Relaxed structures: In3P2As

One point defect at a time was put into In3P2As: In-on-As antisite (site 2 of 2); In interstitial. The perfect cell has 24 atoms. Its lattice was held, and the atoms relaxed.

A neutral In-on-As antisite (site 2 of 2) in In3P2As (Pm), 24-atom cell, relaxed in r2SCAN:
24
Lattice="-7.3136 4.2247 -0.0024 7.3136 4.2247 0.0024 -0.0034 -4.2247 -10.34" pbc="T T T"
In -0.011 -0.001 -10.338
In 7.303 0.001 -10.335
In -3.629 2.112 -7.865
P -0.035 -0.017 -7.769
As 3.636 2.112 -7.799
P -0.035 4.242 -7.769
In 6.101 2.112 -6.868
In 2.327 0.045 -6.804
In -1.051 2.112 -6.829
In 2.327 4.18 -6.804
P -1.182 2.112 -4.324
P 6.096 2.112 -4.319
As 2.403 0.035 -4.208
As 2.403 4.19 -4.208
In -2.379 0.017 -3.498
In -2.379 4.207 -3.498
In 1.157 6.337 -3.377
In 1.13 2.112 -3.277
P -2.39 4.19 -0.964
P 4.924 4.26 -0.962
P 1.213 2.112 -0.771
P 1.195 6.337 -0.822
In 3.738 2.112 -0.208
In -3.647 2.112 -0.115

A neutral In-on-As antisite (site 2 of 2) in In3P2As (Pm), 24-atom cell, relaxed in PBEsol:
24
Lattice="-7.28 4.2063 -0.0032 7.28 4.2063 0.0032 -0.0046 -4.2063 -10.2918" pbc="T T T"
In -3.605 2.103 -7.816
As 3.618 2.103 -7.769
P -0.039 -0.019 -7.737
P -0.039 4.226 -7.737
In 2.31 0.05 -6.777
In -1.037 2.103 -6.794
In 6.071 2.103 -6.835
In 2.31 4.157 -6.777
P -1.173 2.103 -4.3
P 6.068 2.103 -4.299
As 2.392 0.037 -4.19
As 2.392 4.169 -4.19
In -2.366 0.017 -3.484
In -2.366 4.19 -3.484
In 1.151 6.309 -3.364
In 1.125 2.103 -3.249
P -2.381 4.174 -0.959
P 4.899 4.239 -0.955
P 1.213 2.103 -0.751
P 1.188 6.309 -0.821
In 3.722 2.103 -0.206
In -3.632 2.103 -0.121
In -0.009 4.207 0
In 7.271 4.205 0.003

A neutral In interstitial in In3P2As (Pm), 24-atom cell, relaxed in r2SCAN (doubtful: the cell, or its vacuum, may be too small for this result):
25
Lattice="-7.3136 4.2247 -0.0024 7.3136 4.2247 0.0024 -0.0034 -4.2247 -10.34" pbc="T T T"
In 0.053 -0.084 -10.258
In 0.157 4.14 -10.303
In 4.888 -0.084 -8.587
P 0.039 -0.084 -7.72
As -3.689 1.892 -7.688
As 3.625 2.163 -7.686
P 0.083 4.14 -7.661
In 2.374 -0.084 -6.775
In -1.115 1.961 -6.785
In 6.198 2.094 -6.783
In 2.34 4.14 -6.564
P -1.145 2.042 -4.262
P 6.169 2.014 -4.26
As 2.488 -0.084 -4.175
As 2.475 4.14 -4.012
In -2.292 -0.084 -3.491
In -2.324 4.14 -3.426
In 1.198 1.999 -3.296
In 1.198 6.281 -3.296
P -2.304 4.14 -0.879
P 5.003 4.14 -0.947
P 1.257 2.049 -0.758
P 1.257 6.231 -0.758
In -3.601 2.097 -0.116
In -3.601 6.183 -0.116

A neutral In interstitial in In3P2As (Pm), 24-atom cell, relaxed in PBEsol (doubtful: the cell, or its vacuum, may be too small for this result):
25
Lattice="-7.28 4.2063 -0.0032 7.28 4.2063 0.0032 -0.0046 -4.2063 -10.2918" pbc="T T T"
In 0.055 -0.084 -10.218
In 0.158 4.122 -10.241
In 4.854 -0.084 -8.541
P 0.036 -0.084 -7.692
As -3.685 1.863 -7.659
As 3.595 2.175 -7.655
P 0.081 4.122 -7.619
In 2.366 -0.084 -6.76
In -1.12 1.952 -6.765
In 6.16 2.086 -6.762
In 2.312 4.122 -6.489
P -1.138 2.037 -4.251
As 2.482 -0.084 -4.168
P 6.142 2.001 -4.248
As 2.469 4.122 -3.947
In -2.263 -0.084 -3.481
In -2.311 4.122 -3.412
In 1.187 1.978 -3.279
In 1.187 6.267 -3.279
P -2.289 4.122 -0.879
P 4.991 4.122 -0.944
P 1.253 2.038 -0.753
P 1.253 6.207 -0.753
In -3.579 2.084 -0.122
In -3.579 6.16 -0.122
